Relaxed structures: Hf

Films of Hf with (10-10) faces were cut to different thicknesses. Each has the bulk's composition, and bare surfaces. The in-plane lattice was held at the bulk's, and all atoms relaxed.

The (10-10) surface of Hf (P63/mmc), 5.5 Å film, relaxed in PBEsol (GPAW):
4
Lattice="3.1642 0 0 0 5.0004 0 0 0 16.6506" pbc="T T F"
Hf 1.582 3.75 6.65
Hf 0 1.25 7.482
Hf 0 3.75 9.168
Hf 1.582 1.25 10

The (10-10) surface of Hf (P63/mmc), 8.2 Å film, relaxed in PBEsol (GPAW):
6
Lattice="3.1642 0 0 0 5.0004 0 0 0 19.3886" pbc="T T F"
Hf 1.582 3.75 6.604
Hf 0 1.25 7.481
Hf 0 3.75 9.203
Hf 1.582 1.25 10.186
Hf 1.582 3.75 11.907
Hf 0 1.25 12.785

The (10-10) surface of Hf (P63/mmc), 11.0 Å film, relaxed in PBEsol (GPAW):
8
Lattice="3.1642 0 0 0 5.0004 0 0 0 22.1266" pbc="T T F"
Hf 1.582 3.75 6.595
Hf 0 1.25 7.459
Hf 0 3.75 9.216
Hf 1.582 1.25 10.165
Hf 1.582 3.75 11.961
Hf 0 1.25 12.911
Hf 0 3.75 14.668
Hf 1.582 1.25 15.532

The (10-10) surface of Hf (P63/mmc), 13.7 Å film, relaxed in PBEsol (GPAW):
10
Lattice="3.1642 0 0 0 5.0004 0 0 0 24.8646" pbc="T T F"
Hf 1.582 3.75 6.597
Hf 0 1.25 7.461
Hf 0 3.75 9.202
Hf 1.582 1.25 10.159
Hf 1.582 3.75 11.971
Hf 0 1.25 12.894
Hf 0 3.75 14.706
Hf 1.582 1.25 15.662
Hf 1.582 3.75 17.404
Hf 0 1.25 18.268
